Relaxed structures: Ti6Ru7Al16

One point defect at a time was put into Ti6Ru7Al16: Ti vacancy; Al-on-Ti antisite; Ru vacancy (site 1 of 2). The perfect cell has 29 atoms. Its lattice was held, and the atoms relaxed.

A neutral Ti vacancy in Ti6Ru7Al16 (Fm-3m), 29-atom cell, relaxed in r2SCAN:
{"group": "I4mm", "cell": {"a": 8.537, "c": 12.073}, "sites": [["Al", "8d", 0, 0.2321, 0.1277], ["Al", "8d", 0, 0.2526, 0.8744], ["Al", "8d", 0, 0.2676, 0.3501], ["Al", "8d", 0, 0.3137, 0.6494], ["Ru", "2a", 0, 0, 0.9894], ["Ru", "4b", 0, 0.5, 0.4957], ["Ru", "8c", 0.2441, 0.2441, 0.7465], ["Ti", "2a", 0, 0, 0.7254], ["Ti", "8c", 0.2362, 0.2362, 0.5038]]}

A neutral Ti vacancy in Ti6Ru7Al16 (Fm-3m), 29-atom cell, relaxed in PBEsol:
{"group": "I4mm", "cell": {"a": 8.514, "c": 12.04}, "sites": [["Al", "8d", 0, 0.2319, 0.127], ["Al", "8d", 0, 0.2514, 0.8746], ["Al", "8d", 0, 0.2676, 0.3504], ["Al", "8d", 0, 0.3141, 0.6497], ["Ru", "2a", 0, 0, 0.9896], ["Ru", "4b", 0, 0.5, 0.4952], ["Ru", "8c", 0.2446, 0.2446, 0.7467], ["Ti", "2a", 0, 0, 0.7219], ["Ti", "8c", 0.2347, 0.2347, 0.5044]]}

A neutral Al-on-Ti antisite in Ti6Ru7Al16 (Fm-3m), 29-atom cell, relaxed in r2SCAN:
{"group": "I4mm", "cell": {"a": 8.537, "c": 12.073}, "sites": [["Al", "2a", 0, 0, 0.4872], ["Al", "8d", 0, 0.2325, 0.1182], ["Al", "8d", 0, 0.2529, 0.8692], ["Al", "8d", 0, 0.2684, 0.3414], ["Al", "8d", 0, 0.3144, 0.6437], ["Ru", "2a", 0, 0, 0.982], ["Ru", "4b", 0, 0.5, 0.4887], ["Ru", "8c", 0.2439, 0.2439, 0.74], ["Ti", "2a", 0, 0, 0.7159], ["Ti", "8c", 0.2283, 0.2283, 0.4968]]}

A neutral Al-on-Ti antisite in Ti6Ru7Al16 (Fm-3m), 29-atom cell, relaxed in PBEsol:
{"group": "I4mm", "cell": {"a": 8.514, "c": 12.04}, "sites": [["Al", "2a", 0, 0, 0.4868], ["Al", "8d", 0, 0.2326, 0.1179], ["Al", "8d", 0, 0.2525, 0.8692], ["Al", "8d", 0, 0.2697, 0.3418], ["Al", "8d", 0, 0.3142, 0.6437], ["Ru", "2a", 0, 0, 0.9819], ["Ru", "4b", 0, 0.5, 0.4883], ["Ru", "8c", 0.2443, 0.2443, 0.7403], ["Ti", "2a", 0, 0, 0.7147], ["Ti", "8c", 0.2276, 0.2276, 0.4971]]}

A neutral Ru vacancy (site 1 of 2) in Ti6Ru7Al16 (Fm-3m), 29-atom cell, relaxed in r2SCAN:
{"group": "Fm-3m", "cell": {"a": 12.073}, "sites": [["Al", "32f", 0.1197, 0.1197, 0.1197], ["Al", "32f", 0.159, 0.159, 0.341], ["Ru", "24d", 0, 0.25, 0.25], ["Ti", "24e", 0, 0, 0.3167]]}

A neutral Ru vacancy (site 1 of 2) in Ti6Ru7Al16 (Fm-3m), 29-atom cell, relaxed in PBEsol:
{"group": "Fm-3m", "cell": {"a": 12.04}, "sites": [["Al", "32f", 0.1192, 0.1192, 0.1192], ["Al", "32f", 0.1583, 0.1583, 0.3417], ["Ru", "24d", 0, 0.25, 0.25], ["Ti", "24e", 0, 0, 0.3179]]}
